Relaxed structures: InCl

Films of InCl with (001) faces were cut to different thicknesses. Each has the bulk's composition, and bare surfaces. The in-plane lattice was held at the bulk's, and all atoms relaxed.

The (001) surface of InCl (Cmcm), 6.7 Å film, relaxed in r2SCAN (VASP):
6
Lattice="6.5334 0.0218 0 -1.4223 4.0479 0 0 0 17.4813" pbc="T T F"
In 0.666 2.508 6.632
Cl 3.19 3.395 6.773
Cl 1.796 0.631 8.741
In 4.606 1.618 8.741
Cl 3.19 3.395 10.709
In 0.666 2.508 10.85

The (001) surface of InCl (Cmcm), 6.7 Å film, relaxed in PBEsol (Quantum ESPRESSO):
6
Lattice="6.3006 -0.0301 0 -1.4036 3.9946 0 0 0 17.4813" pbc="T T F"
In 0.561 2.441 6.671
Cl 3.108 3.336 6.783
Cl 1.723 0.605 8.741
In 4.441 1.56 8.741
Cl 3.108 3.336 10.698
In 0.561 2.441 10.811

The (001) surface of InCl (Cmcm), 9.0 Å film, relaxed in r2SCAN (VASP):
8
Lattice="6.5334 0.0218 0 -1.4223 4.0479 0 0 0 19.7219" pbc="T T F"
In 0.75 2.537 6.696
Cl 3.324 3.442 6.654
In 4.613 1.621 8.545
Cl 1.904 0.669 8.664
Cl 3.207 3.401 11.058
In 0.498 2.449 11.177
In 4.361 1.532 13.026
Cl 1.787 0.628 13.068

The (001) surface of InCl (Cmcm), 9.0 Å film, relaxed in PBEsol (Quantum ESPRESSO):
8
Lattice="6.3006 -0.0301 0 -1.4036 3.9946 0 0 0 19.7219" pbc="T T F"
In 0.672 2.48 6.74
Cl 3.236 3.381 6.7
In 4.463 1.568 8.623
Cl 1.772 0.622 8.732
Cl 3.125 3.342 10.99
In 0.434 2.396 11.099
Cl 1.661 0.584 13.022
In 4.225 1.485 12.982

The (001) surface of InCl (Cmcm), 11.2 Å film, relaxed in r2SCAN (VASP):
10
Lattice="6.5334 0.0218 0 -1.4223 4.0479 0 0 0 21.9626" pbc="T T F"
In 0.689 2.516 6.659
Cl 3.243 3.413 6.737
Cl 1.817 0.638 8.684
In 4.559 1.602 8.675
In 0.55 2.467 10.981
Cl 3.172 3.388 10.981
Cl 1.817 0.638 13.278
In 4.559 1.602 13.287
Cl 3.243 3.413 15.225
In 0.689 2.516 15.304

The (001) surface of InCl (Cmcm), 11.2 Å film, relaxed in PBEsol (Quantum ESPRESSO):
10
Lattice="6.3006 -0.0301 0 -1.4036 3.9946 0 0 0 21.9626" pbc="T T F"
In 0.591 2.452 6.742
Cl 3.151 3.351 6.795
In 4.405 1.548 8.736
Cl 1.71 0.601 8.759
In 0.46 2.406 10.981
Cl 3.12 3.34 10.981
Cl 1.71 0.601 13.204
In 4.405 1.548 13.227
In 0.591 2.452 15.221
Cl 3.151 3.351 15.168

The (001) surface of InCl (Cmcm), 13.4 Å film, relaxed in r2SCAN (VASP):
12
Lattice="6.5334 0.0218 0 -1.4223 4.0479 0 0 0 24.2032" pbc="T T F"
In 0.796 2.554 6.687
Cl 3.363 3.455 6.693
In 4.663 1.639 8.6
Cl 1.94 0.681 8.68
Cl 3.255 3.417 11.01
In 0.603 2.486 11.104
In 4.508 1.584 13.099
Cl 1.856 0.652 13.194
Cl 3.172 3.388 15.523
In 0.448 2.431 15.604
Cl 1.748 0.614 17.51
In 4.315 1.516 17.517

The (001) surface of InCl (Cmcm), 13.4 Å film, relaxed in PBEsol (Quantum ESPRESSO):
12
Lattice="6.3006 -0.0301 0 -1.4036 3.9946 0 0 0 24.2032" pbc="T T F"
In 0.699 2.489 6.781
Cl 3.26 3.389 6.788
In 4.504 1.583 8.719
Cl 1.808 0.635 8.792
Cl 3.184 3.363 11.003
In 0.525 2.428 11.082
In 4.372 1.536 13.121
Cl 1.713 0.602 13.2
Cl 3.089 3.329 15.411
In 0.393 2.382 15.485
Cl 1.637 0.575 17.415
In 4.198 1.475 17.422
